Relaxed structures: HgZnSeTe

Superlattices of HgZnSeTe and HgZnSeS were built with (0001) interfaces. Each has n planes of Te and then n of S, and n was varied. Indices refer to the conventional cell of the ordered crystal (P3m1). Each stands free: its atoms and lattice relaxed, so the two kinds of layer share one in-plane lattice. The two pure crystals are given unstrained, in the same structure.

Hg2Zn2Se2TeS (P3m1), 1 + 1 superlattice, relaxed in r2SCAN:
{"group": "P3m1", "cell": {"a": 4.189, "c": 13.961}, "sites": [["Hg", "1c", "2/3", "1/3", 0.2418], ["Hg", "1c", "2/3", "1/3", 0.7707], ["S", "1a", 0, 0, 0.1776], ["Se", "1c", "2/3", "1/3", 0.4327], ["Se", "1c", "2/3", "1/3", 0.9584], ["Te", "1a", 0, 0, 0.6737], ["Zn", "1a", 0, 0, 0.0108], ["Zn", "1a", 0, 0, 0.4843]]}

Hg2Zn2Se2TeS (P3m1), 1 + 1 superlattice, relaxed in PBEsol:
{"group": "P3m1", "cell": {"a": 4.16, "c": 13.84}, "sites": [["Hg", "1c", "2/3", "1/3", 0.2413], ["Hg", "1c", "2/3", "1/3", 0.7707], ["S", "1a", 0, 0, 0.1783], ["Se", "1c", "2/3", "1/3", 0.4326], ["Se", "1c", "2/3", "1/3", 0.9585], ["Te", "1a", 0, 0, 0.6739], ["Zn", "1a", 0, 0, 0.0108], ["Zn", "1a", 0, 0, 0.484]]}

Hg2Zn2Se2TeS (P3m1), 2 + 2 superlattice, relaxed in r2SCAN:
{"group": "P3m1", "cell": {"a": 4.189, "c": 27.916}, "sites": [["Hg", "1c", "2/3", "1/3", 0.1275], ["Hg", "1c", "2/3", "1/3", 0.3642], ["Hg", "1c", "2/3", "1/3", 0.6288], ["Hg", "1c", "2/3", "1/3", 0.8919], ["S", "1a", 0, 0, 0.0953], ["S", "1a", 0, 0, 0.3324], ["Se", "1c", "2/3", "1/3", 0.2227], ["Se", "1c", "2/3", "1/3", 0.4599], ["Se", "1c", "2/3", "1/3", 0.7229], ["Se", "1c", "2/3", "1/3", 0.9857], ["Te", "1a", 0, 0, 0.5804], ["Te", "1a", 0, 0, 0.8433], ["Zn", "1a", 0, 0, 0.012], ["Zn", "1a", 0, 0, 0.2489], ["Zn", "1a", 0, 0, 0.4856], ["Zn", "1a", 0, 0, 0.7488]]}

Hg2Zn2Se2TeS (P3m1), 2 + 2 superlattice, relaxed in PBEsol:
{"group": "P3m1", "cell": {"a": 4.16, "c": 27.674}, "sites": [["Hg", "1c", "2/3", "1/3", 0.1272], ["Hg", "1c", "2/3", "1/3", 0.364], ["Hg", "1c", "2/3", "1/3", 0.6288], ["Hg", "1c", "2/3", "1/3", 0.8919], ["S", "1a", 0, 0, 0.0957], ["S", "1a", 0, 0, 0.3327], ["Se", "1c", "2/3", "1/3", 0.2227], ["Se", "1c", "2/3", "1/3", 0.4598], ["Se", "1c", "2/3", "1/3", 0.7229], ["Se", "1c", "2/3", "1/3", 0.9857], ["Te", "1a", 0, 0, 0.5804], ["Te", "1a", 0, 0, 0.8434], ["Zn", "1a", 0, 0, 0.012], ["Zn", "1a", 0, 0, 0.2488], ["Zn", "1a", 0, 0, 0.4854], ["Zn", "1a", 0, 0, 0.7487]]}
